Relaxed structures: WO3

The amount of Ce in WO3 was varied, by putting it in place of one W atom in cells of 32 and 16 atoms. In each cell the atoms and the lattice relaxed.

Ce substituting for W in WO3 (P4/ncc), 25% Ce, spin-polarized, relaxed in PBEsol:
16
Lattice="5.4145 0 0 0 5.4145 0 0 0 8.1274" pbc="T T T"
W 0 2.707 1.681
O 4.643 1.054 2.081
O 1.654 1.936 2.081
O 3.761 3.479 2.081
O 0.771 4.361 2.081
Ce 2.707 0 2.158
O 0 2.707 4.121
O 2.707 0 4.302
W 0 2.707 5.871
O 1.345 1.368 6.111
O 4.075 1.363 6.111
O 4.07 4.047 6.111
O 1.339 4.052 6.111
W 2.707 0 6.194
O 2.707 0 8.016
O 0 2.707 8.033
